Relaxed structures: ZrC

In ZrC, a fraction x of the Zr atoms was replaced by Ta. Every composition used one cell of 8 atoms with 4 of these sites, and the atoms and the lattice relaxed.

Zr3TaC4 (Pm-3m), relaxed in PBEsol (VASP):
{"group": "Pm-3m", "cell": {"a": 4.606}, "sites": [["C", "1b", 0.5, 0.5, 0.5], ["C", "3d", 0, 0, 0.5], ["Ta", "1a", 0, 0, 0], ["Zr", "3c", 0, 0.5, 0.5]]}

ZrTa3C4 (Pm-3m), relaxed in PBEsol (VASP):
{"group": "Pm-3m", "cell": {"a": 4.493}, "sites": [["C", "1a", 0, 0, 0], ["C", "3c", 0, 0.5, 0.5], ["Ta", "3d", 0, 0, 0.5], ["Zr", "1b", 0.5, 0.5, 0.5]]}
